Relaxed structures: TaWMo

One point defect at a time was put into TaWMo: Ta vacancy; Mo-on-Ta antisite; Mo-on-W antisite. The perfect cell has 27 atoms. Its lattice was held, and the atoms relaxed.

A neutral Mo-on-Ta antisite in TaWMo (I4mm), 27-atom cell, relaxed in r2SCAN (VASP):
{"group": "I4mm", "cell": {"a": 9.584, "c": 9.668}, "sites": [["Mo", "2a", 0, 0, 0.0003], ["Mo", "2a", 0, 0, 0.3296], ["Mo", "8c", 0.1655, 0.1655, 0.8311], ["Mo", "8d", 0, 0.333, 0.3295], ["Ta", "8c", 0.1669, 0.1669, 0.4991], ["Ta", "8d", 0, 0.3338, 0.999], ["W", "2a", 0, 0, 0.6715], ["W", "8c", 0.1654, 0.1654, 0.1696], ["W", "8d", 0, 0.333, 0.6712]]}

A neutral Mo-on-Ta antisite in TaWMo (I4mm), 27-atom cell, relaxed in PBEsol (GPAW):
{"group": "I4mm", "cell": {"a": 9.523, "c": 9.595}, "sites": [["Mo", "2a", 0, 0, 0.0002], ["Mo", "2a", 0, 0, 0.3298], ["Mo", "8c", 0.1655, 0.1655, 0.8313], ["Mo", "8d", 0, 0.333, 0.3298], ["Ta", "8c", 0.1669, 0.1669, 0.499], ["Ta", "8d", 0, 0.3337, 0.999], ["W", "2a", 0, 0, 0.6714], ["W", "8c", 0.1655, 0.1655, 0.1695], ["W", "8d", 0, 0.333, 0.6711]]}

A neutral Mo-on-W antisite in TaWMo (I4mm), 27-atom cell, relaxed in r2SCAN (VASP):
{"group": "I4mm", "cell": {"a": 9.584, "c": 9.668}, "sites": [["Mo", "2a", 0, 0, 0.3294], ["Mo", "2a", 0, 0, 0.67], ["Mo", "8c", 0.1666, 0.1666, 0.8297], ["Mo", "8d", 0, 0.3332, 0.3301], ["Ta", "2a", 0, 0, 0.9993], ["Ta", "8c", 0.1664, 0.1664, 0.4995], ["Ta", "8d", 0, 0.3332, 0.9991], ["W", "8c", 0.1668, 0.1668, 0.1709], ["W", "8d", 0, 0.3337, 0.671]]}

A neutral Mo-on-W antisite in TaWMo (I4mm), 27-atom cell, relaxed in PBEsol (GPAW):
{"group": "I4mm", "cell": {"a": 9.523, "c": 9.595}, "sites": [["Mo", "2a", 0, 0, 0.3297], ["Mo", "2a", 0, 0, 0.6699], ["Mo", "8c", 0.1666, 0.1666, 0.83], ["Mo", "8d", 0, 0.3332, 0.3303], ["Ta", "2a", 0, 0, 0.9992], ["Ta", "8c", 0.1664, 0.1664, 0.4995], ["Ta", "8d", 0, 0.3332, 0.9991], ["W", "8c", 0.1668, 0.1668, 0.1707], ["W", "8d", 0, 0.3336, 0.6708]]}
